Relaxed structures: Ni3P2Cl2

Films of Ni3P2Cl2 with (010) faces were cut to different thicknesses. Each has the bulk's composition, and bare surfaces. Indices refer to the conventional cell of the ordered crystal (C2/m). The in-plane lattice was held at the bulk's, and all atoms relaxed.

The (010) surface of Ni3P2Cl2 (C2/m), 4.7 Å film, relaxed in PBE (VASP):
21
Lattice="10.7264 0.0022 0 -1.1348 6.3322 0 0 0 16.1633" pbc="T T F"
Cl 6.349 1.551 6.093
Cl 3.243 4.783 6.093
Ni 4.796 3.167 6.717
Ni 2.288 2.824 6.782
Ni 7.303 3.511 6.782
P 1.688 0.766 6.886
P 7.903 5.568 6.886
Ni 0 0 8.082
Ni 7.497 0.391 8.082
P 3.707 1.795 8.082
Cl 8.87 2.35 8.082
Cl 0.722 3.984 8.082
P 5.885 4.54 8.082
Ni 2.094 5.944 8.082
P 1.688 0.766 9.278
P 7.903 5.568 9.278
Ni 2.288 2.824 9.381
Ni 4.796 3.167 9.446
Ni 7.303 3.511 9.381
Cl 6.349 1.551 10.071
Cl 3.243 4.783 10.071

The (010) surface of Ni3P2Cl2 (C2/m), 6.3 Å film, relaxed in PBE (VASP):
28
Lattice="10.7264 0.0022 0 -1.1348 6.3322 0 0 0 17.745" pbc="T T F"
Cl 6.152 1.812 5.562
Cl 3.439 4.523 5.562
Ni 2.23 2.993 6.635
Ni 7.361 3.341 6.635
P 1.492 0.982 6.806
Ni 4.796 3.167 6.783
P 8.1 5.353 6.806
Cl 8.891 2.145 7.816
Cl 0.7 4.189 7.816
P 3.492 2.006 8.09
P 6.099 4.329 8.09
Ni 0 0 8.219
Ni 7.996 0.018 8.295
Ni 1.595 6.316 8.295
Ni 2.066 3.183 9.45
Ni 7.526 3.151 9.45
Ni 4.796 3.167 9.526
P 1.303 1.162 9.655
P 8.288 5.173 9.655
Cl 6.631 1.024 9.929
Cl 2.961 5.31 9.929
P 3.304 2.186 10.939
P 6.288 4.149 10.939
Ni 0 0 10.962
Ni 2.565 0.174 11.11
Ni 7.026 6.16 11.11
Cl 9.37 1.358 12.183
Cl 0.222 4.977 12.183

The (010) surface of Ni3P2Cl2 (C2/m), 7.9 Å film, relaxed in PBE (VASP):
35
Lattice="10.7264 0.0022 0 -1.1348 6.3322 0 0 0 19.3266" pbc="T T F"
Cl 6.13 1.739 5.711
Cl 3.461 4.595 5.711
Ni 2.203 3.032 6.696
Ni 7.389 3.303 6.696
P 1.455 1.031 6.835
P 8.137 5.304 6.835
Ni 4.796 3.167 6.862
Cl 8.956 2.091 7.773
Cl 0.636 4.244 7.773
Ni 7.95 0.037 8.225
P 3.446 2.052 8.156
P 6.146 4.283 8.156
Ni 1.642 6.297 8.225
Ni 0 0 8.289
P 1.38 1.055 9.663
Cl 6.496 1.066 9.663
Ni 2.133 3.078 9.663
Ni 4.796 3.167 9.663
Ni 7.458 3.257 9.663
Cl 3.096 5.268 9.663
P 8.212 5.28 9.663
Ni 0 0 11.038
Ni 7.95 0.037 11.102
Ni 1.642 6.297 11.102
P 3.446 2.052 11.17
P 6.146 4.283 11.17
Cl 8.956 2.091 11.554
Cl 0.636 4.244 11.554
P 1.455 1.031 12.491
Ni 4.796 3.167 12.465
P 8.137 5.304 12.491
Ni 2.203 3.032 12.631
Ni 7.389 3.303 12.631
Cl 6.13 1.739 13.616
Cl 3.461 4.595 13.616
